Relaxed structures: WMo

In WMo, every Mo atom was replaced by Nb or Ru. Each began in the structure of WMo, and the atoms and the lattice relaxed within its symmetry.

WMo (Cmmm), relaxed in LDA (VASP):
{"group": "Cmmm", "cell": {"a": 3.128, "b": 4.427, "c": 4.43}, "sites": [["Mo", "2c", 0, 0.5, 0.5], ["W", "2a", 0, 0, 0]]}

WRu (P4/mmm), relaxed in LDA (VASP):
{"group": "P4/mmm", "cell": {"a": 2.758, "c": 3.776}, "sites": [["Ru", "1d", 0.5, 0.5, 0.5], ["W", "1a", 0, 0, 0]]}

WRu (Cmmm), held on the lattice of WMo, relaxed in LDA (VASP):
{"group": "Cmmm", "cell": {"a": 3.128, "b": 4.427, "c": 4.43}, "sites": [["Ru", "2c", 0, 0.5, 0.5], ["W", "2a", 0, 0, 0]]}
